Relaxed structures from a DFT study of Ti on Zr's site in HfZrO4 (Cmmm)

They can include metastable forms and reference structures, such as a clean host or a free molecule. Learned potentials proposed many of the starting structures, and made any amorphous part.

A periodic cell (Hf12O48TiZr11), relaxed in r2SCAN:
72
Lattice="6.855 -6.8707 0 -6.855 -6.8707 0 0 0 -9.7154" pbc="T T T"
Hf -3.426 -10.277 -9.713
Hf -6.832 -6.869 -9.708
Hf -0.029 -6.869 -9.705
Hf -3.426 -3.482 -9.704
O -4.73 -6.873 -9.611
O -2.121 -6.875 -9.62
O -0.013 -12.416 -8.099
Zr 0.002 -10.305 -8.1
O 3.428 -9.008 -8.099
O -3.426 -8.901 -8.1
O 0.017 -8.197 -8.099
Ti -3.439 -6.898 -8.091
Zr 3.423 -6.876 -8.103
O 0.015 -5.545 -8.099
O -3.425 -4.832 -8.101
O 3.43 -4.734 -8.1
Zr 0 -3.432 -8.1
O -0.013 -1.325 -8.099
O -4.728 -6.874 -6.592
O -2.122 -6.874 -6.582
Hf -3.426 -10.28 -6.486
O -1.345 -10.295 -6.481
O 1.348 -10.317 -6.481
Hf -6.838 -6.869 -6.492
Hf -0.02 -6.87 -6.493
O 2.075 -6.87 -6.482
O 4.783 -6.871 -6.485
Hf -3.426 -3.482 -6.495
O -1.344 -3.445 -6.479
O 1.349 -3.425 -6.481
O 0.03 -12.422 -4.87
Zr 0.002 -10.305 -4.863
O -3.427 -8.974 -4.858
O 3.429 -8.994 -4.875
O -0.024 -8.19 -4.869
Zr -3.419 -6.873 -4.892
Zr 3.432 -6.878 -4.866
O -0.026 -5.551 -4.869
O -3.426 -4.771 -4.856
O 3.43 -4.75 -4.876
Zr 0.003 -3.435 -4.863
O 0.031 -1.319 -4.869
O -1.344 -10.321 -3.243
O 1.347 -10.293 -3.242
Hf 3.429 -10.294 -3.241
Hf -6.833 -6.87 -3.242
O -4.757 -6.872 -3.241
O -2.093 -6.873 -3.242
Hf -0.011 -6.871 -3.241
O 2.079 -6.87 -3.243
O 4.782 -6.872 -3.243
O 1.348 -3.451 -3.242
O -1.344 -3.421 -3.242
Hf 3.429 -3.448 -3.24
O 0.029 -12.422 -1.616
Zr 0.002 -10.304 -1.62
O -3.427 -8.975 -1.628
O 3.429 -8.993 -1.611
O -0.023 -8.19 -1.618
Zr -3.422 -6.872 -1.582
Zr 3.43 -6.878 -1.616
O -0.025 -5.551 -1.618
O -3.426 -4.771 -1.629
O 3.43 -4.75 -1.61
Zr 0.002 -3.435 -1.62
O 0.029 -1.319 -1.617
O -1.346 -10.295 -0.003
O 1.348 -10.318 -0.004
O 2.075 -6.87 -0.002
O 4.783 -6.872 0
O -1.345 -3.445 -0.005
O 1.349 -3.424 -0.002

A periodic cell (Hf12O48TiZr11, charge +2), relaxed in r2SCAN:
72
Lattice="6.855 -6.8707 0 -6.855 -6.8707 0 0 0 -9.7154" pbc="T T T"
O -1.397 -10.253 -9.687
O 1.332 -10.274 -9.711
Hf 0.013 -6.864 -9.695
O 4.769 -6.875 -9.704
Hf 6.769 -6.935 -9.69
O 2.101 -6.843 -9.709
O -1.371 -3.425 -9.702
O -2.076 -6.752 -9.593
O -4.629 -7.269 -9.496
O -3.952 -8.395 -8.756
O 0.043 -12.43 -8.133
Zr -0.01 -10.305 -8.095
O 3.417 -8.962 -8.076
O 0.035 -8.191 -8.089
Zr 3.417 -6.854 -8.078
O 0.041 -5.548 -8.071
O -3.454 -4.775 -8.118
O 3.415 -4.636 -8.104
Zr 0.001 -3.451 -8.099
O -0.025 -1.336 -8.064
Ti -3.263 -6.625 -7.99
O -2.089 -6.887 -6.575
O -4.678 -6.822 -6.588
O -1.395 -10.285 -6.489
O 1.335 -10.313 -6.472
Hf 3.413 -10.301 -6.459
Hf -6.791 -6.854 -6.486
Hf 0.059 -6.875 -6.471
O 4.808 -6.819 -6.485
O -1.361 -3.453 -6.481
O 1.367 -3.415 -6.476
O 2.126 -6.84 -6.447
Hf 3.407 -3.631 -6.308
O 0.057 -12.42 -4.852
O -3.434 -9.011 -4.888
O 0.001 -8.196 -4.864
Zr -3.484 -6.894 -4.879
O 0.007 -5.551 -4.864
O -3.439 -4.787 -4.869
Zr -0.02 -3.43 -4.859
O 0.057 -1.305 -4.858
Zr -0.01 -10.304 -4.849
O 3.431 -9.02 -4.843
Zr 3.521 -6.96 -4.837
O 3.425 -4.814 -4.784
O -2.056 -6.876 -3.282
O -1.375 -3.452 -3.253
Hf -3.448 -10.262 -3.206
O -1.36 -10.337 -3.231
O 1.328 -10.3 -3.224
Hf -6.791 -6.862 -3.213
O -4.704 -6.875 -3.199
Hf 0.049 -6.873 -3.248
O 2.117 -6.893 -3.249
O 4.816 -6.862 -3.209
Hf -3.455 -3.503 -3.229
O 1.333 -3.438 -3.236
O -3.402 -8.952 -1.657
Zr -0.023 -10.306 -1.604
O 3.429 -8.99 -1.637
O -0.038 -8.186 -1.605
Zr -3.223 -6.863 -1.638
Zr 3.418 -6.888 -1.631
O -0.031 -5.564 -1.627
O -3.469 -4.787 -1.571
O 3.412 -4.739 -1.619
Zr -0.041 -3.454 -1.627
O 0.014 -1.332 -1.614
O 0.096 -12.442 -1.545
Hf 3.377 -3.451 -0.077
Hf 3.409 -10.244 -0.01
O 1.311 -3.495 -0.032

A periodic cell (Hf12O48TiZr11, charge -2, atomic moments summing to 1.7 μB), relaxed in r2SCAN:
72
Lattice="6.855 -6.8707 0 -6.855 -6.8707 0 0 0 -9.7154" pbc="T T T"
Hf -3.423 -10.268 -9.7
Hf -0.034 -6.873 -9.709
Hf -3.422 -3.475 -9.7
O -0.026 -12.411 -8.102
Zr 0 -10.309 -8.1
O -3.426 -9.01 -8.1
O 3.43 -8.987 -8.101
O 0.025 -8.207 -8.098
Ti -3.432 -6.872 -8.091
Zr 3.431 -6.872 -8.098
O 0.025 -5.538 -8.098
O 3.43 -4.757 -8.101
O -3.425 -4.733 -8.1
Zr 0 -3.436 -8.099
O -0.026 -1.334 -8.102
Hf -3.429 -10.269 -6.501
O -1.339 -10.3 -6.478
O 1.342 -10.315 -6.48
Hf -6.82 -6.872 -6.485
Hf -0.025 -6.872 -6.484
O 2.093 -6.872 -6.479
O 4.772 -6.872 -6.481
Hf -3.429 -3.474 -6.501
O -1.339 -3.444 -6.477
O 1.342 -3.429 -6.479
O -4.82 -6.872 -6.444
O -2.013 -6.872 -6.414
O -0.018 -12.41 -4.859
Zr 0 -10.306 -4.862
O -3.429 -8.997 -4.856
O 3.437 -8.988 -4.863
O 0.032 -8.204 -4.852
Zr -3.414 -6.872 -4.925
Zr 3.428 -6.872 -4.867
O 0.032 -5.54 -4.852
O 3.438 -4.756 -4.863
O -3.43 -4.747 -4.856
Zr 0 -3.438 -4.861
O -0.018 -1.334 -4.859
O -1.342 -10.301 -3.242
O 1.346 -10.311 -3.243
Hf 3.43 -10.299 -3.243
Hf -6.824 -6.872 -3.247
O -4.786 -6.872 -3.24
O -2.063 -6.872 -3.24
Hf -0.029 -6.872 -3.239
O 2.081 -6.872 -3.246
O 4.778 -6.872 -3.24
O -1.343 -3.443 -3.242
O 1.347 -3.433 -3.243
Hf 3.43 -3.445 -3.243
O -0.027 -12.41 -1.634
Zr 0.007 -10.308 -1.623
O -3.424 -8.996 -1.629
O 3.421 -8.989 -1.622
O 0.023 -8.203 -1.625
Zr -3.436 -6.872 -1.554
Zr 3.427 -6.872 -1.62
O 0.023 -5.542 -1.625
O 3.421 -4.755 -1.622
O -3.424 -4.748 -1.629
Zr 0.007 -3.437 -1.625
O -0.026 -1.334 -1.633
O -4.837 -6.872 -0.064
O -1.339 -10.3 -0.008
O 1.343 -10.316 -0.005
Hf -6.826 -6.872 -0.005
O -2.035 -6.872 -0.031
O 2.086 -6.872 -0.003
O 4.763 -6.872 -0.007
O -1.337 -3.444 -0.009
O 1.342 -3.428 -0.005

A periodic cell (Hf12O48TiZr11, charge -1, atomic moments summing to 0.9 μB), relaxed in r2SCAN:
72
Lattice="6.855 -6.8707 0 -6.855 -6.8707 0 0 0 -9.7154" pbc="T T T"
Hf -3.427 -10.271 -9.71
Hf -6.825 -6.871 -9.712
O -4.79 -6.872 -9.71
O -2.067 -6.873 -9.704
Hf -0.031 -6.871 -9.711
O 2.081 -6.871 -9.714
Hf -3.427 -3.486 -9.702
O -0.022 -12.411 -8.1
Zr 0 -10.305 -8.098
O 3.426 -9.008 -8.098
O -3.43 -8.921 -8.097
O 0.024 -8.201 -8.098
Ti -3.428 -6.894 -8.102
Zr 3.427 -6.876 -8.097
O 0.022 -5.541 -8.098
O -3.429 -4.816 -8.098
O 3.427 -4.734 -8.099
Zr -0.001 -3.436 -8.098
O -0.023 -1.33 -8.099
Hf -3.428 -10.274 -6.487
O -1.347 -10.289 -6.48
O 1.345 -10.322 -6.477
Hf -6.823 -6.871 -6.487
O -4.789 -6.872 -6.492
O -2.066 -6.872 -6.489
Hf -0.03 -6.871 -6.485
O 2.083 -6.87 -6.481
O 4.772 -6.871 -6.482
Hf -3.428 -3.486 -6.493
O -1.346 -3.452 -6.479
O 1.346 -3.421 -6.478
O -0.006 -12.414 -4.858
Zr -0.002 -10.306 -4.86
O -3.427 -8.988 -4.852
O 3.427 -8.993 -4.871
O 0.006 -8.198 -4.86
Zr -3.427 -6.873 -4.917
Zr 3.429 -6.877 -4.866
O 0.005 -5.543 -4.86
O -3.426 -4.757 -4.851
O 3.428 -4.751 -4.873
Zr -0.002 -3.435 -4.86
O -0.006 -1.327 -4.858
O -1.346 -10.309 -3.239
O 1.345 -10.305 -3.24
Hf 3.427 -10.296 -3.24
Hf -6.829 -6.87 -3.24
O -4.776 -6.872 -3.239
O -2.077 -6.873 -3.24
Hf -0.025 -6.871 -3.241
O 2.079 -6.87 -3.241
O 4.774 -6.872 -3.239
O -1.346 -3.433 -3.239
O 1.345 -3.439 -3.241
Hf 3.427 -3.448 -3.24
O -0.006 -12.414 -1.621
Zr 0 -10.306 -1.62
O -3.428 -8.988 -1.631
O 3.426 -8.994 -1.609
O 0.007 -8.198 -1.621
Zr -3.425 -6.873 -1.565
Zr 3.423 -6.878 -1.615
O 0.005 -5.544 -1.621
O -3.427 -4.757 -1.631
O 3.426 -4.751 -1.607
Zr 0 -3.435 -1.62
O -0.006 -1.328 -1.621
O -1.346 -10.29 -0.001
O 1.345 -10.322 -0.003
O 4.77 -6.872 0
O -1.345 -3.45 -0.003
O 1.345 -3.42 -0.001

A periodic cell (Hf24O96TiZr23), relaxed in r2SCAN:
144
Lattice="-13.71 0 0 -6.855 -6.8707 9.7154 -6.855 6.8707 9.7154" pbc="T T T"
Hf -13.696 -0.001 0.013
Hf -6.876 -0.001 0.014
O -2.076 -0.002 0.001
O -11.591 -0.003 0.119
O -8.973 -0.003 0.113
Ti -10.292 -0.02 1.625
Zr -3.431 -0.001 1.618
O -11.589 -0.003 3.118
O -8.976 -0.003 3.125
O -15.786 -0.002 3.239
Hf -13.698 -0.001 3.226
Hf -6.873 -0.001 3.226
O -4.781 -0.001 3.24
O -13.687 -1.323 4.846
O -6.878 -1.323 4.847
Zr -10.279 -0.002 4.798
O -13.687 1.32 4.845
O -6.879 1.321 4.847
O -10.284 -2.105 4.852
O -3.428 -2.114 4.86
Zr -3.428 -0.001 4.854
O -17.138 2.113 4.86
O -10.283 2.1 4.853
Zr -6.858 3.437 4.857
O -11.622 -0.002 6.437
O -8.943 -0.002 6.437
Hf -17.138 -3.431 6.485
O -15.056 -3.429 6.476
O -12.364 -3.443 6.478
Hf -10.283 -3.441 6.471
O -8.202 -3.443 6.478
O -5.51 -3.429 6.477
O -15.788 -0.001 6.475
Hf -13.702 -0.001 6.469
Hf -6.862 -0.001 6.469
O -4.777 -0.001 6.475
Hf -17.138 3.43 6.483
O -15.056 3.428 6.477
O -12.365 3.441 6.478
Hf -10.283 3.439 6.47
O -8.201 3.442 6.478
O -5.51 3.428 6.477
O -13.732 -5.55 8.107
O -6.833 -5.55 8.109
O -17.138 -4.77 8.101
O -10.283 -4.758 8.094
Zr -13.712 -3.434 8.097
Zr -6.853 -3.434 8.097
O -17.138 -2.121 8.111
O -10.283 -2.114 8.087
O -13.705 -1.322 8.091
O -6.86 -1.322 8.091
Zr -17.137 -0.004 8.097
Zr -10.284 -0.001 8.069
O -13.705 1.32 8.091
O -6.86 1.321 8.091
O -17.137 2.12 8.113
O -10.283 2.111 8.087
Zr -13.713 3.433 8.097
Zr -6.853 3.433 8.097
O -17.139 4.765 8.103
O -10.283 4.756 8.094
O -13.731 5.548 8.107
O -6.833 5.548 8.109
Hf -17.138 -3.475 9.731
O -19.221 -3.441 9.719
O -15.055 -3.441 9.719
O -12.364 -3.431 9.712
Hf -10.283 -3.432 9.714
O -8.202 -3.431 9.712
O -18.485 0.001 9.718
O -15.791 0 9.719
Hf -13.704 0 9.713
O -11.624 -0.001 9.705
O -8.942 -0.001 9.704
Hf -6.861 0 9.713
O -19.219 3.44 9.721
O -15.056 3.441 9.72
O -12.364 3.429 9.712
Hf -10.283 3.429 9.713
O -8.202 3.429 9.712
Hf -17.138 3.463 9.724
O -11.634 6.869 9.715
O -20.588 -5.546 11.336
O -13.689 -5.546 11.336
O -17.138 -4.833 11.335
O -10.283 -4.756 11.335
Zr -20.57 -3.435 11.335
Zr -13.706 -3.435 11.335
O -17.138 -2.136 11.335
O -10.283 -2.112 11.335
O -20.571 -1.322 11.335
O -13.705 -1.322 11.335
Zr -17.138 -0.002 11.335
Zr -10.282 -0.001 11.336
O -20.572 1.321 11.335
O -13.704 1.321 11.335
O -17.138 2.137 11.335
O -10.283 2.11 11.335
Zr -20.571 3.433 11.335
Zr -13.705 3.433 11.335
O -17.139 4.84 11.336
O -10.283 4.753 11.335
O -20.587 5.544 11.336
O -13.689 5.543 11.336
Hf -17.138 -3.475 12.939
O -19.219 3.44 12.95
O -15.057 3.441 12.95
Hf -17.138 3.461 12.947
O -21.912 -3.431 12.958
O -19.221 -3.441 12.951
O -15.055 -3.441 12.951
O -12.364 -3.431 12.959
Hf -10.283 -3.432 12.957
O -22.651 -0.001 12.966
Hf -20.571 0 12.956
O -18.485 0.001 12.952
O -15.79 0 12.951
Hf -13.704 0 12.956
O -11.625 -0.001 12.965
O -21.912 3.43 12.959
O -12.364 3.429 12.959
Hf -10.283 3.429 12.958
Zr -20.563 -3.434 14.572
O -23.993 -2.113 14.583
O -17.138 -2.122 14.559
O -20.569 -1.322 14.578
O -13.705 -1.322 14.578
Zr -23.994 -0.001 14.603
Zr -17.137 -0.005 14.573
O -20.57 1.321 14.578
O -13.706 1.321 14.579
O -23.993 2.111 14.584
O -17.138 2.12 14.557
Zr -20.563 3.433 14.573
Zr -13.713 3.433 14.573
O -22.653 -0.002 16.233
Hf -20.573 -0.001 16.2
O -18.487 -0.001 16.194
O -15.788 -0.001 16.195
Hf -13.701 -0.001 16.201
O -11.623 -0.002 16.232
Zr -17.138 -0.001 17.817
Zr -23.99 -0.001 17.878

A periodic cell (Hf24O96TiZr23, charge +2), relaxed in r2SCAN:
144
Lattice="-13.71 0 0 -6.855 -6.8707 9.7154 -6.855 6.8707 9.7154" pbc="T T T"
Zr -3.424 -0.009 1.639
Ti -10.121 0.242 1.72
O -11.526 0.042 3.122
O -8.941 -0.032 3.122
O -15.75 0.008 3.228
Hf -13.65 0.006 3.221
Hf -6.793 0 3.234
O -4.746 -0.015 3.25
O -10.281 -2.142 4.85
O -13.656 -1.311 4.844
O -6.864 -1.324 4.844
Zr -10.308 -0.02 4.844
O -13.657 1.321 4.844
O -6.867 1.315 4.843
O -10.275 2.091 4.84
O -3.418 2.106 4.835
Zr -13.715 -3.426 4.86
Zr -6.855 -3.432 4.862
O -17.121 -2.121 4.864
Zr -17.087 -0.007 4.862
O -8.936 -0.021 6.445
Hf -17.144 3.445 6.416
Hf -17.136 -3.453 6.463
O -8.193 -3.453 6.497
O -15.053 -3.436 6.477
O -12.35 -3.427 6.48
O -5.504 -3.435 6.468
O -15.77 0.009 6.481
Hf -13.693 0.012 6.476
O -11.605 -0.008 6.459
Hf -6.848 -0.009 6.468
O -4.755 0.004 6.465
O -15.057 3.426 6.459
O -12.367 3.447 6.492
Hf -10.289 3.398 6.494
O -8.214 3.428 6.457
O -5.515 3.425 6.47
Hf -10.273 -3.401 6.562
O -17.104 4.777 8.023
O -13.702 -5.541 8.093
O -17.162 -4.776 8.131
O -10.273 -4.762 8.111
Zr -13.697 -3.422 8.097
Zr -6.829 -3.449 8.105
O -17.125 -2.108 8.083
O -10.269 -2.105 8.128
O -13.698 -1.309 8.094
O -6.833 -1.335 8.093
Zr -17.132 -0.006 8.086
Zr -10.255 0.01 8.096
O -13.708 1.338 8.095
O -6.871 1.303 8.085
O -17.142 2.129 8.066
O -10.275 2.107 8.103
Zr -6.888 3.407 8.081
Zr -13.735 3.452 8.096
O -10.278 4.75 8.089
O -6.834 5.529 8.1
O -13.748 5.572 8.108
O -6.736 -5.586 8.167
Hf -17.181 3.42 9.592
O -11.612 -6.866 9.718
Hf -13.689 -6.844 9.732
O -8.185 -3.453 9.713
O -19.195 -3.407 9.723
Hf -17.122 -3.377 9.694
O -15.05 -3.429 9.718
O -12.352 -3.43 9.713
Hf -10.271 -3.444 9.745
Hf -20.555 -0.016 9.713
O -18.464 0.032 9.715
O -15.79 0.037 9.716
Hf -13.692 0.014 9.716
O -11.613 0.009 9.709
O -8.921 -0.001 9.713
O -19.245 3.373 9.68
O -12.383 3.441 9.709
Hf -10.296 3.441 9.725
O -8.212 3.441 9.72
O -15.104 3.508 9.738
O -8.926 6.841 9.72
Hf -6.938 6.798 9.737
O -15.789 -6.747 9.833
O -18.338 6.458 9.929
O -17.663 5.348 10.675
O -20.502 -5.571 11.291
O -17.148 -4.776 11.313
O -10.271 -4.77 11.337
Zr -20.551 -3.441 11.332
Zr -13.691 -3.418 11.334
O -17.124 -2.085 11.345
O -10.268 -2.11 11.335
O -20.541 -1.328 11.338
O -13.704 -1.306 11.338
Zr -17.13 0.038 11.329
Zr -10.263 0.006 11.328
O -20.554 1.311 11.334
O -13.711 1.338 11.337
O -10.284 2.115 11.334
O -17.14 2.264 11.323
Zr -20.565 3.409 11.326
Zr -13.717 3.446 11.332
O -10.286 4.758 11.34
O -13.682 5.559 11.331
O -13.664 -5.534 11.355
O -20.581 5.523 11.356
O -21.895 -3.447 12.948
O -19.201 -3.44 12.948
O -15.058 -3.437 12.941
Hf -10.27 -3.438 12.94
O -19.188 3.455 12.948
O -15.103 3.483 12.94
Hf -17.132 -3.42 12.968
O -12.354 -3.426 12.955
O -22.634 0.007 12.962
Hf -20.555 -0.002 12.956
Hf -13.691 0.011 12.957
O -11.616 0.011 12.95
O -18.449 0.052 12.965
O -15.783 0.054 12.952
O -21.903 3.419 12.956
O -12.375 3.436 12.958
Hf -10.282 3.431 12.951
Hf -17.15 3.249 13.14
Zr -20.555 -3.434 14.571
Zr -13.706 -3.435 14.565
O -17.13 -2.136 14.574
O -10.275 -2.104 14.551
O -20.536 -1.32 14.574
O -13.691 -1.314 14.58
Zr -17.087 -0.077 14.585
Zr -10.296 0.005 14.559
O -20.536 1.33 14.574
O -13.691 1.326 14.587
O -23.991 2.108 14.574
O -17.125 2.065 14.664
O -22.608 0.014 16.181
Hf -20.512 0.01 16.186
O -18.452 -0.022 16.19
O -15.755 -0.001 16.213
Hf -13.651 -0.003 16.21
O -11.569 0.005 16.243
Zr -23.817 0 17.79
Zr -17.138 -0.011 17.804

A periodic cell (Hf24O96TiZr23, charge -2, atomic moments summing to 1.7 μB), relaxed in r2SCAN:
144
Lattice="-13.71 0 0 -6.855 -6.8707 9.7154 -6.855 6.8707 9.7154" pbc="T T T"
Hf -13.69 0 0.006
Hf -6.879 0 0.007
O -4.768 0 -0.002
Ti -10.283 0 1.621
Zr -3.428 0 1.62
O -15.798 0 3.241
Hf -13.687 0 3.232
Hf -6.876 0 3.234
O -4.766 0 3.242
O -11.686 0.001 3.251
O -8.874 0.001 3.262
Zr -10.28 0 4.734
Zr -3.427 0 4.845
Zr -13.713 -3.434 4.857
Zr -6.854 -3.433 4.858
O -10.285 -2.119 4.855
O -3.428 -2.119 4.86
O -13.731 -1.33 4.863
O -6.832 -1.331 4.864
O -13.731 1.33 4.863
O -6.831 1.331 4.864
O -10.285 2.119 4.855
O -3.428 2.118 4.86
Zr -13.712 3.434 4.857
Zr -6.853 3.433 4.857
Hf -17.138 -3.433 6.495
O -15.055 -3.439 6.481
O -12.366 -3.431 6.473
Hf -10.283 -3.438 6.46
O -8.201 -3.43 6.473
O -5.511 -3.441 6.482
O -15.791 0 6.482
Hf -13.698 0 6.472
O -11.637 0 6.465
O -8.928 0 6.463
Hf -6.865 0 6.471
O -4.774 0 6.482
Hf -17.138 3.432 6.495
O -15.055 3.439 6.481
O -12.366 3.431 6.474
Hf -10.283 3.439 6.46
O -8.201 3.43 6.473
O -5.511 3.441 6.482
Zr -10.282 0 8.041
O -13.69 -5.54 8.093
O -6.88 -5.54 8.091
O -17.137 -4.752 8.101
O -10.283 -4.752 8.095
Zr -13.708 -3.437 8.098
Zr -6.858 -3.438 8.097
O -17.14 -2.112 8.098
O -10.283 -2.116 8.091
O -13.709 -1.324 8.098
O -6.857 -1.324 8.098
Zr -17.138 0 8.094
O -13.71 1.324 8.098
O -6.857 1.324 8.098
O -17.139 2.111 8.099
O -10.282 2.116 8.091
Zr -13.709 3.437 8.097
Zr -6.858 3.438 8.097
O -17.137 4.752 8.1
O -10.283 4.753 8.095
O -13.69 5.54 8.092
O -6.88 5.54 8.091
Hf -17.137 -3.47 9.738
O -19.226 -3.436 9.715
O -15.05 -3.435 9.715
O -12.362 -3.427 9.716
Hf -10.283 -3.434 9.713
O -8.204 -3.427 9.716
O -18.489 0 9.72
O -15.786 0 9.72
Hf -13.703 0 9.715
O -11.625 0 9.707
O -8.941 0 9.708
Hf -6.863 0 9.715
O -19.226 3.436 9.715
O -15.05 3.435 9.716
O -12.362 3.427 9.716
Hf -10.283 3.434 9.713
O -8.204 3.427 9.716
Hf -17.137 3.47 9.737
O -20.6 -5.539 11.335
O -13.677 -5.539 11.336
O -10.283 -4.751 11.335
O -17.139 -4.731 11.335
Zr -20.566 -3.44 11.335
Zr -13.711 -3.44 11.335
O -17.138 -2.11 11.336
O -10.283 -2.11 11.335
O -20.572 -1.323 11.335
O -13.704 -1.323 11.335
Zr -17.138 0 11.335
Zr -10.283 0 11.335
O -20.572 1.323 11.335
O -13.704 1.323 11.335
O -17.138 2.11 11.335
O -10.283 2.11 11.335
Zr -20.566 3.44 11.335
Zr -13.71 3.439 11.335
O -17.137 4.731 11.335
O -10.283 4.751 11.335
O -20.6 5.539 11.335
O -13.677 5.539 11.336
Hf -17.139 -3.471 12.933
Hf -17.139 3.47 12.933
O -21.914 -3.427 12.955
O -19.226 -3.435 12.955
O -15.051 -3.436 12.955
O -12.362 -3.427 12.954
Hf -10.283 -3.434 12.957
O -22.652 0 12.963
Hf -20.573 0 12.955
O -18.49 0 12.95
O -15.787 0 12.951
Hf -13.704 0 12.955
O -11.625 0 12.962
O -21.914 3.427 12.954
O -19.226 3.436 12.955
O -15.051 3.436 12.955
O -12.362 3.426 12.954
Hf -10.283 3.434 12.957
O -23.994 -2.116 14.579
O -17.137 -2.111 14.572
O -20.567 -1.324 14.573
O -13.709 -1.324 14.572
Zr -23.994 0 14.63
Zr -17.139 0 14.576
O -20.567 1.324 14.573
O -13.71 1.323 14.573
O -23.994 2.116 14.579
O -17.137 2.112 14.572
O -22.639 0 16.206
Hf -20.578 0 16.2
O -18.485 0 16.188
O -15.793 0 16.189
Hf -13.701 0 16.198
O -11.639 0 16.207
Zr -17.14 0 17.826
Zr -23.996 0 17.937
O -25.401 -0.001 19.409
O -22.59 -0.001 19.419
O -15.8 0 19.428

A periodic cell (Hf24O96TiZr23, charge -1, atomic moments summing to 0.9 μB), relaxed in r2SCAN:
144
Lattice="-13.71 0 0 -6.855 -6.8707 9.7154 -6.855 6.8707 9.7154" pbc="T T T"
Hf -13.684 -0.001 0.005
O -11.647 -0.002 0.011
O -8.917 -0.003 0.013
Hf -6.879 -0.001 0.005
Ti -10.282 -0.016 1.619
Zr -3.427 -0.001 1.619
O -15.797 -0.001 3.24
Hf -13.684 -0.001 3.232
O -11.648 -0.002 3.227
O -8.916 -0.002 3.227
Hf -6.88 -0.001 3.232
O -4.767 -0.001 3.24
Zr -10.282 -0.002 4.77
Zr -3.427 -0.001 4.848
Zr -13.71 -3.435 4.858
Zr -6.854 -3.435 4.857
O -10.282 -2.118 4.857
O -3.427 -2.116 4.858
O -13.717 -1.328 4.862
O -6.847 -1.328 4.862
O -13.717 1.326 4.862
O -6.847 1.326 4.862
O -17.137 2.114 4.859
O -10.282 2.113 4.858
Zr -13.71 3.433 4.858
Zr -6.853 3.433 4.857
Hf -17.137 -3.431 6.487
O -15.055 -3.434 6.478
O -12.364 -3.439 6.474
Hf -10.282 -3.442 6.467
O -8.2 -3.438 6.474
O -5.509 -3.434 6.478
O -15.789 -0.001 6.479
Hf -13.701 -0.001 6.475
O -11.63 -0.001 6.461
O -8.934 -0.002 6.461
Hf -6.863 -0.001 6.475
O -4.774 -0.001 6.479
Hf -17.137 3.429 6.486
O -15.055 3.433 6.479
O -12.364 3.437 6.475
Hf -10.282 3.44 6.466
O -8.2 3.437 6.474
O -5.508 3.432 6.479
O -13.702 -5.545 8.091
O -6.862 -5.545 8.091
O -17.137 -4.758 8.095
O -10.282 -4.757 8.094
Zr -13.708 -3.438 8.095
Zr -6.855 -3.438 8.095
O -17.137 -2.118 8.108
O -10.282 -2.115 8.087
O -13.709 -1.325 8.098
O -6.855 -1.325 8.097
Zr -17.137 -0.003 8.093
Zr -10.282 -0.001 8.063
O -13.709 1.324 8.097
O -6.855 1.323 8.097
O -17.137 2.116 8.11
O -10.282 2.113 8.087
Zr -13.709 3.436 8.095
Zr -6.855 3.437 8.095
O -17.137 4.753 8.097
O -10.282 4.755 8.094
O -13.702 5.543 8.091
O -6.862 5.543 8.091
Hf -17.137 -3.477 9.732
O -19.222 -3.443 9.716
O -15.051 -3.443 9.716
O -12.362 -3.43 9.712
Hf -10.282 -3.432 9.711
O -8.202 -3.43 9.712
O -18.485 0 9.718
O -15.789 0 9.718
Hf -13.704 0 9.714
O -11.626 -0.001 9.708
O -8.938 -0.001 9.708
Hf -6.86 0 9.714
O -19.221 3.441 9.717
O -15.052 3.442 9.717
O -12.362 3.428 9.712
Hf -10.282 3.43 9.71
O -8.202 3.428 9.712
Hf -17.137 3.467 9.728
O -11.622 6.87 9.712
O -8.942 6.869 9.713
O -20.588 -5.544 11.334
O -13.685 -5.544 11.334
O -17.137 -4.809 11.334
O -10.282 -4.751 11.334
Zr -20.568 -3.442 11.334
Zr -13.706 -3.442 11.334
O -17.137 -2.128 11.334
O -10.282 -2.112 11.334
O -20.568 -1.324 11.334
O -13.706 -1.324 11.334
Zr -17.137 -0.003 11.334
Zr -10.282 -0.001 11.334
O -20.568 1.323 11.334
O -13.706 1.323 11.334
O -17.137 2.127 11.334
O -10.282 2.111 11.334
Zr -20.568 3.44 11.334
Zr -13.705 3.44 11.334
O -10.282 4.749 11.334
O -17.137 4.809 11.334
O -20.588 5.542 11.334
O -13.685 5.542 11.334
Hf -17.137 -3.478 12.936
O -18.485 0 12.95
Hf -17.137 3.467 12.94
O -21.912 -3.429 12.956
O -19.222 -3.443 12.952
O -15.051 -3.443 12.952
O -12.362 -3.43 12.956
Hf -10.282 -3.432 12.958
O -22.648 -0.001 12.959
Hf -20.57 0 12.954
O -15.789 0 12.95
Hf -13.704 0 12.954
O -11.626 -0.001 12.959
O -21.912 3.428 12.956
O -19.221 3.441 12.952
O -15.053 3.441 12.951
O -12.362 3.428 12.956
Hf -10.282 3.43 12.958
O -23.992 -2.115 14.582
O -17.137 -2.118 14.56
O -20.565 -1.325 14.571
O -13.708 -1.325 14.571
Zr -23.992 -0.001 14.605
Zr -17.137 -0.004 14.575
O -20.565 1.323 14.571
O -13.709 1.323 14.571
O -23.992 2.113 14.581
O -17.137 2.116 14.559
O -22.644 -0.002 16.207
Hf -20.573 -0.001 16.194
O -18.485 -0.001 16.189
O -15.789 -0.001 16.189
Hf -13.701 -0.001 16.194
O -11.63 -0.001 16.207
Zr -17.137 -0.001 17.82
Zr -23.992 -0.002 17.898
